Computed properties of Pd3P (I-4)

The starting structure is that of Ni3P (I-4), with Ni replaced by Pd.

The geometry is from LDA (VASP, 450 eV cutoff) under symmetry constraints. Values from the machine-learned potential PET-OMat-S follow a separate relaxation.

Computing times, on virtual CPUs of a shared server
Method | k-points | One run
LDA (VASP) | 7×7×7 | 2.4 min on 6 CPUs
r2SCAN (VASP) | 7×7×7 | 6.4 min on 8 CPUs
PET-OMat-S | n/a | under 1 s on 1 CPU
One run is the wall time to compute the 16-atom cell from scratch, at fixed geometry with those k-points, plus any analysis of its bands, orbitals and charges, which differs between methods.

A machine-learned potential finds that this structure, once disturbed, distorts and gains at least 9 meV per atom. The density of states is a broadened average over interpolated bands, and can be 20% or more from the value at the Fermi level itself. The formation energy's elemental references include orthorhombic P.

The crystal is tetragonal (I-4). Its primitive cell in fractional coordinates:
a, b, c = 7.234, 7.234, 7.234 Å; α, β, γ = 96.01°, 96.01°, 142.24°
P 0.4751 0.2348 0.6772
P 0.7652 0.4423 0.2403
P 0.2021 0.5249 0.7597
P 0.5577 0.7979 0.3228
Pd 0.9895 0.6536 0.6062
Pd 0.3464 0.9527 0.3359
Pd 0.6167 0.0105 0.6641
Pd 0.0473 0.3833 0.3938
Pd 0.036 0.0813 0.607
Pd 0.9187 0.5258 0.9547
Pd 0.571 0.964 0.0453
Pd 0.4742 0.429 0.393
Pd 0.6446 0.676 0.8079
Pd 0.324 0.132 0.9686
Pd 0.1634 0.3554 0.0314
Pd 0.868 0.8366 0.192

Property | Method and value
Formation energy (eV/atom) | LDA gives −0.495, PET-OMat-S gives −0.455
Volume per atom (Å³) | LDA gives 13.71, PET-OMat-S gives 14.58
Density of states within 0.4 eV of E_F (states/eV per atom) | LDA gives 0.41

It has no band gap in LDA, and the states at the Fermi level are mainly Pd d.

At 0 K, PET-OMat-S finds it unstable against strain.